Relaxed structures: Nb5Mn5Si6

In Nb5Mn5Si6, every Nb atom was replaced by V or Zr. Each began in the structure of Nb5Mn5Si6, and the atoms and the lattice relaxed within its symmetry.

V5Mn5Si6 (P31m), held on the lattice of Nb5Mn5Si6, spin-polarized, relaxed in PBE:
{"group": "P31m", "cell": {"a": 7.237, "c": 5.063}, "sites": [["Mn", "2b", "1/3", "2/3", 0.0124], ["Mn", "3c", 0, 0.2532, 0.2554], ["Si", "3c", 0, 0.3884, 0.7742], ["Si", "3c", 0, 0.6103, 0.232], ["V", "2b", "1/3", "2/3", 0.5055], ["V", "3c", 0, 0.7353, 0.7264]]}
